BaMg6Al2 (P4/mmm)

The starting structure is a calculated one from the Alexandria database (agm003484243).

How was it computed?
The geometry is from r2SCAN (our DFT code, 500 eV cutoff) under symmetry constraints. Values from PBEsol (our DFT code) and the machine-learned potential PET-MAD-S 1.6 follow a separate relaxation.

Computing times, on virtual CPUs of a shared Intel Xeon server
Method | k-points | One run
r2SCAN (our DFT code) | 7×7×3 | 50 s on 1 CPU
PBEsol (our DFT code) | 7×7×3 | 34 s on 1 CPU
SCAN (VASP) | 7×7×3 | not given
OFR2 (VASP) | 7×7×3 | not given
HSE06 (our DFT code) | 7×7×3 | 66 s on 4 CPUs
PET-MAD-S 1.6 | n/a | under 1 s on 1 CPU
One run is the wall time to compute the 9-atom cell from scratch, at fixed geometry with those k-points, plus any analysis of its bands, orbitals and charges, which differs between methods.

The resistivity is only the part that phonons cause in a perfect, ordered crystal, by the Boltzmann equation with harmonic phonons and no thermal expansion. In tests, half of 74 compounds measured 1.1 to 2 times r2SCAN's value, or 1.2 to 2.1 times PBEsol's, in part from their defects. A quarter measured more, carbides often several times as much, and a few about a third less than was computed. The mean over directions is the inverse of the mean conductivity, and is near a polycrystal's value. The density of states is a broadened average over interpolated bands, and can be 20% or more from the value at the Fermi level itself.

Where are the atoms?
The crystal is tetragonal, P4/mmm (No. 123), with a = 4.783 Å, c = 9.913 Å. Its sites are Mg 1b (0, 0, 1/2), 1d (1/2, 1/2, 1/2), 4i (0, 1/2, 0.294); Al 2h (1/2, 1/2, 0.136); Ba 1a (0, 0, 0).

What is known of its stability?
At 0 K, r2SCAN finds no imaginary vibration in a supercell of 162 atoms.

What does the calculation predict?
Property | r2SCAN | PBEsol | PET-MAD-S 1.6
Formation energy (eV/atom) | −0.094 | −0.080 | −0.093
Volume per atom (Å³) | 25.20 | 24.71 | 25.19
Resistivity from phonons at 300 K (mean over directions), in μΩ cm | 12.9 | 13.9 | n/a
Bulk modulus (GPa) | n/a | 38 | 37
Density of states at E_F (states/eV per atom) | 0.37 | 0.42 | n/a
Shear modulus (GPa) | n/a | 26 | 22

It has no band gap in r2SCAN, and the states at the Fermi level are mainly Al p and Mg p. It has none in HSE06 either.